Relaxed structures: MgHg2S3

In MgHg2S3, a fraction x of the S atoms was replaced by Se. Every composition used one cell of 12 atoms with 6 of these sites, and the atoms and the lattice relaxed.

Mg2Hg4SeS5 (Cm), relaxed in HSE06:
{"group": "Cm", "cell": {"a": 7.202, "b": 12.44, "c": 6.798, "beta": 90.06}, "sites": [["Hg", "4b", 0.1705, 0.3348, 0.002], ["Hg", "4b", 0.3347, 0.169, 0.5019], ["Mg", "2a", 0.1663, 0, 0.9827], ["Mg", "2a", 0.3225, 0.5, 0.5051], ["S", "2a", 0.3429, 0.5, 0.8652], ["S", "4b", 0.1702, 0.3384, 0.3795], ["S", "4b", 0.3323, 0.1633, 0.8798], ["Se", "2a", 0.153, 0, 0.3625]]}

Mg2Hg4SeS5 (Cm), relaxed in PBEsol:
{"group": "Cm", "cell": {"a": 7.155, "b": 12.36, "c": 6.761, "beta": 90.04}, "sites": [["Hg", "4b", 0.1712, 0.3345, 0.0022], ["Hg", "4b", 0.3343, 0.1695, 0.5025], ["Mg", "2a", 0.1673, 0, 0.9824], ["Mg", "2a", 0.3211, 0.5, 0.5055], ["S", "2a", 0.342, 0.5, 0.8664], ["S", "4b", 0.1688, 0.3378, 0.3784], ["S", "4b", 0.3339, 0.1641, 0.8791], ["Se", "2a", 0.1532, 0, 0.363]]}

Mg2Hg4SeS5 (Cm), relaxed in r2SCAN:
{"group": "Cm", "cell": {"a": 7.204, "b": 12.433, "c": 6.808, "beta": 90.09}, "sites": [["Hg", "4b", 0.1712, 0.3348, 0.0023], ["Hg", "4b", 0.334, 0.1692, 0.5022], ["Mg", "2a", 0.1662, 0, 0.9833], ["Mg", "2a", 0.3229, 0.5, 0.5053], ["S", "2a", 0.3441, 0.5, 0.8639], ["S", "4b", 0.1699, 0.339, 0.3796], ["S", "4b", 0.3323, 0.1628, 0.88], ["Se", "2a", 0.1517, 0, 0.3611]]}

Mg2Hg4Se3S3 (P1), relaxed in HSE06:
12
Lattice="6.3248 -3.6378 -0.0079 6.3332 3.6521 -0.0043 -0.0067 0.0034 6.8917" pbc="T T T"
Hg 4.221 -1.299 0.065
Hg 8.363 -1.197 0.062
Se 4.305 1.259 0.831
S 8.357 1.263 0.822
S 6.326 -2.535 0.909
Mg 6.322 -2.526 3.36
Hg 8.364 1.291 3.397
Hg 4.285 1.285 3.508
Se 4.278 -1.258 4.282
Se 8.343 -1.218 4.278
S 6.348 2.54 4.373
Mg 6.405 2.497 6.834

Mg2Hg4Se3S3 (P1), relaxed in PBEsol:
12
Lattice="6.2815 -3.6169 -0.0079 6.2886 3.6294 -0.0049 -0.0069 0.0028 6.8585" pbc="T T T"
Hg 4.187 -1.304 0.068
Hg 8.306 -1.199 0.065
Se 4.27 1.238 0.833
S 8.304 1.24 0.824
S 6.28 -2.52 0.893
Mg 6.278 -2.505 3.337
Hg 8.31 1.293 3.374
Hg 4.252 1.289 3.492
Se 4.246 -1.238 4.269
Se 8.287 -1.198 4.264
S 6.306 2.522 4.344
Mg 6.361 2.47 6.795

Mg2Hg4Se5S (Cm), relaxed in HSE06:
{"group": "Cm", "cell": {"a": 7.404, "b": 12.837, "c": 7.004, "beta": 90.02}, "sites": [["Hg", "4b", 0.1699, 0.3346, 0.5044], ["Hg", "4b", 0.3252, 0.1618, 0.0041], ["Mg", "2a", 0.1645, 0, 0.4825], ["Mg", "2a", 0.3466, 0.5, 0.0042], ["S", "2a", 0.1556, 0, 0.1325], ["Se", "2a", 0.3485, 0.5, 0.635], ["Se", "4b", 0.1693, 0.338, 0.1217], ["Se", "4b", 0.328, 0.1601, 0.6219]]}

Mg2Hg4Se5S (Cm), relaxed in PBEsol:
{"group": "Cm", "cell": {"a": 7.361, "b": 12.75, "c": 6.969, "beta": 90.0}, "sites": [["Hg", "4b", 0.1762, 0.338, 0.0044], ["Hg", "4b", 0.329, 0.1659, 0.5044], ["Mg", "2a", 0.1544, 0, 0.0035], ["Mg", "2a", 0.3342, 0.5, 0.4814], ["S", "2a", 0.344, 0.5, 0.1309], ["Se", "2a", 0.1513, 0, 0.634], ["Se", "4b", 0.1703, 0.3397, 0.623], ["Se", "4b", 0.3326, 0.1624, 0.1225]]}

Mg2Hg4Se5S (Cm), relaxed in r2SCAN:
{"group": "Cm", "cell": {"a": 7.407, "b": 12.834, "c": 7.008, "beta": 90.04}, "sites": [["Hg", "4b", 0.1712, 0.3344, 0.5044], ["Hg", "4b", 0.3239, 0.1618, 0.0041], ["Mg", "2a", 0.1646, 0, 0.4825], ["Mg", "2a", 0.3461, 0.5, 0.0038], ["S", "2a", 0.1537, 0, 0.1336], ["Se", "2a", 0.3503, 0.5, 0.6361], ["Se", "4b", 0.1689, 0.3386, 0.1212], ["Se", "4b", 0.3287, 0.1595, 0.6215]]}

MgHg2Se3 (Cmc21), relaxed in HSE06:
{"group": "Cmc2_1", "cell": {"a": 12.924, "b": 7.466, "c": 7.063}, "sites": [["Hg", "8b", 0.1655, 0.3302, 0.499], ["Mg", "4a", 0, 0.1655, 0.0005], ["Se", "4a", 0, 0.1557, 0.366], ["Se", "8b", 0.1623, 0.3307, 0.8782]]}
